Relaxed structures: SrMgZn2Si2

In SrMgZn2Si2, a fraction x of the Zn atoms was replaced by Cu. Every composition used one cell of 12 atoms with 4 of these sites, and the atoms and the lattice relaxed.

SrMgZn2Si2 (C2/m), relaxed in r2SCAN:
{"group": "C2/m", "cell": {"a": 7.268, "b": 4.199, "c": 7.934, "beta": 90.03}, "sites": [["Mg", "2c", 0, 0, 0.5], ["Si", "4i", 0.1669, 0.5, 0.2736], ["Sr", "2a", 0, 0, 0], ["Zn", "4i", 0.1665, 0.5, 0.6957]]}

SrMgZn2Si2 (C2/m), relaxed in HSE06:
{"group": "C2/m", "cell": {"a": 7.335, "b": 4.237, "c": 7.893, "beta": 90.03}, "sites": [["Mg", "2c", 0, 0, 0.5], ["Si", "4i", 0.167, 0.5, 0.2723], ["Sr", "2a", 0, 0, 0], ["Zn", "4i", 0.1663, 0.5, 0.6931]]}

Sr2Mg2Zn3CuSi4 (Cm), relaxed in r2SCAN:
{"group": "Cm", "cell": {"a": 17.14, "b": 4.177, "c": 7.256, "beta": 114.9}, "sites": [["Cu", "2a", 0.156, 0, 0.4874], ["Mg", "2a", 0.2458, 0.5, 0.7355], ["Mg", "2a", 0.2472, 0, 0.2582], ["Si", "2a", 0.1412, 0.5, 0.3135], ["Si", "2a", 0.1418, 0, 0.8001], ["Si", "2a", 0.3619, 0.5, 0.1951], ["Si", "2a", 0.3665, 0, 0.7014], ["Sr", "2a", 0.0009, 0.5, 0.4971], ["Sr", "2a", 0.0022, 0, 0.0063], ["Zn", "2a", 0.1549, 0.5, 0.9894], ["Zn", "2a", 0.3369, 0, 0.0043], ["Zn", "2a", 0.3447, 0.5, 0.5117]]}

Sr2Mg2Zn3CuSi4 (Cm), relaxed in HSE06:
{"group": "Cm", "cell": {"a": 17.059, "b": 4.217, "c": 7.328, "beta": 115.24}, "sites": [["Cu", "2a", 0.1572, 0, 0.4886], ["Mg", "2a", 0.2449, 0.5, 0.7332], ["Mg", "2a", 0.247, 0, 0.2596], ["Si", "2a", 0.141, 0.5, 0.3123], ["Si", "2a", 0.1411, 0, 0.7996], ["Si", "2a", 0.3623, 0.5, 0.1956], ["Si", "2a", 0.3678, 0, 0.7032], ["Sr", "2a", 0.0008, 0.5, 0.4965], ["Sr", "2a", 0.0023, 0, 0.0066], ["Zn", "2a", 0.1567, 0.5, 0.991], ["Zn", "2a", 0.3349, 0, 0.0025], ["Zn", "2a", 0.3441, 0.5, 0.5113]]}

SrMgZnCuSi2 (C2/m), relaxed in r2SCAN:
{"group": "C2/m", "cell": {"a": 16.759, "b": 4.175, "c": 7.239, "beta": 115.5}, "sites": [["Cu", "4i", 0.0817, 0, 0.4135], ["Mg", "2a", 0, 0, 0], ["Mg", "2d", 0, 0.5, 0.5], ["Si", "4i", 0.1061, 0.5, 0.28], ["Si", "4i", 0.1089, 0, 0.7663], ["Sr", "4i", 0.2488, 0, 0.2559], ["Zn", "4i", 0.0947, 0.5, 0.9298]]}

SrMgZnCuSi2 (C2/m), relaxed in HSE06:
{"group": "C2/m", "cell": {"a": 16.736, "b": 4.211, "c": 7.302, "beta": 115.82}, "sites": [["Cu", "4i", 0.0808, 0, 0.4126], ["Mg", "2a", 0, 0, 0], ["Mg", "2d", 0, 0.5, 0.5], ["Si", "4i", 0.1062, 0.5, 0.2795], ["Si", "4i", 0.1106, 0, 0.7679], ["Sr", "4i", 0.2486, 0, 0.2567], ["Zn", "4i", 0.0941, 0.5, 0.9287]]}

Sr2Mg2ZnCu3Si4 (Cm), relaxed in HSE06:
{"group": "Cm", "cell": {"a": 16.462, "b": 4.204, "c": 7.295, "beta": 116.18}, "sites": [["Cu", "2a", 0.1653, 0, 0.4983], ["Cu", "2a", 0.167, 0.5, 0.9998], ["Cu", "2a", 0.3298, 0, 0.9981], ["Mg", "2a", 0.2458, 0.5, 0.7453], ["Mg", "2a", 0.2459, 0, 0.246], ["Si", "2a", 0.1448, 0, 0.8106], ["Si", "2a", 0.145, 0.5, 0.3116], ["Si", "2a", 0.3525, 0.5, 0.1795], ["Si", "2a", 0.3571, 0, 0.699], ["Sr", "2a", 0.0007, 0.5, 0.4965], ["Sr", "2a", 0.0018, 0, 0.0058], ["Zn", "2a", 0.3441, 0.5, 0.5095]]}

SrMgCu2Si2 (C2/m), relaxed in PBEsol:
{"group": "C2/m", "cell": {"a": 7.174, "b": 4.141, "c": 7.204, "beta": 90.0}, "sites": [["Cu", "4i", 0.1666, 0.5, 0.3301], ["Mg", "2c", 0, 0, 0.5], ["Si", "4i", 0.1668, 0.5, 0.7047], ["Sr", "2a", 0, 0, 0]]}

SrMgCu2Si2 (C2/m), relaxed in r2SCAN:
{"group": "C2/m", "cell": {"a": 7.211, "b": 4.161, "c": 7.296, "beta": 90.0}, "sites": [["Cu", "4i", 0.1665, 0.5, 0.333], ["Mg", "2c", 0, 0, 0.5], ["Si", "4i", 0.1668, 0.5, 0.7021], ["Sr", "2a", 0, 0, 0]]}

SrMgCu2Si2 (C2/m), relaxed in HSE06:
{"group": "C2/m", "cell": {"a": 7.273, "b": 4.195, "c": 7.273, "beta": 90.01}, "sites": [["Cu", "4i", 0.1664, 0.5, 0.3321], ["Mg", "2c", 0, 0, 0.5], ["Si", "4i", 0.1667, 0.5, 0.7032], ["Sr", "2a", 0, 0, 0]]}
